Crystal record: GaB3N2P2 (P-6m2)

This crystal was derived from AlB3N2P2 (P-6m2; itself made from BN by substitution) by replacing Al by Ga.

Structure relaxed by rev-vdW-DF2 in the program Quantum ESPRESSO. Also run on that structure: the hybrid HSE03 (VASP), r2SCAN+rVV10 (VASP) and vdW-DF-cx (VASP).

Computing times, on virtual CPUs of a shared server
Method | k-points | One run
rev-vdW-DF2 (Quantum ESPRESSO) | 9×9×2 | 2.9 min on 6 CPUs
vdW-DF-cx (VASP) | 9×9×2 | not given
r2SCAN+rVV10 (VASP) | 9×9×2 | not given
HSE03 (VASP) | 5×5×1 | not given
One run is the wall time to compute the 8-atom cell from scratch, at fixed geometry with those k-points, plus any analysis of its bands, orbitals and charges, which differs between methods.

A machine-learned potential finds that this structure, once disturbed, distorts and gains at least 267 meV per atom. The formation energy's elemental references include orthorhombic P.

The crystal is hexagonal, P-6m2 (No. 187), with a = 3.086 Å, c = 13.390 Å. Its sites are B 2i (2/3, 1/3, 0.2431), 1a (0, 0, 0); N 1c (1/3, 2/3, 0), 1d (1/3, 2/3, 1/2); Ga 1b (0, 0, 1/2); P 2g (0, 0, 0.2395). Ga has 3 N at 1.78 Å.

Property | Method and value
Band gap (eV) | rev-vdW-DF2 gives 0.70, HSE03 gives 0.99, r2SCAN+rVV10 gives 0.85, vdW-DF-cx gives 0.71
Formation energy (eV/atom) | rev-vdW-DF2 gives 0.109
Volume per atom (Å³) | rev-vdW-DF2 gives 13.81
Harmonic-mean electron mass (m_e) | r2SCAN+rVV10 gives 0.344, vdW-DF-cx gives 0.359
Harmonic-mean hole mass (m_e) | r2SCAN+rVV10 gives 0.22, vdW-DF-cx gives 0.21

In rev-vdW-DF2 the gap is direct; the valence edge is mainly P p; the conduction edge is mainly B p. The tight-binding model GFN1-xTB disagrees on the band gap, giving 0.29 eV.

At 0 K, local-orbital LDA in the program CP2K finds no imaginary vibration at the zone centre. In rev-vdW-DF2 it is unstable against its elements.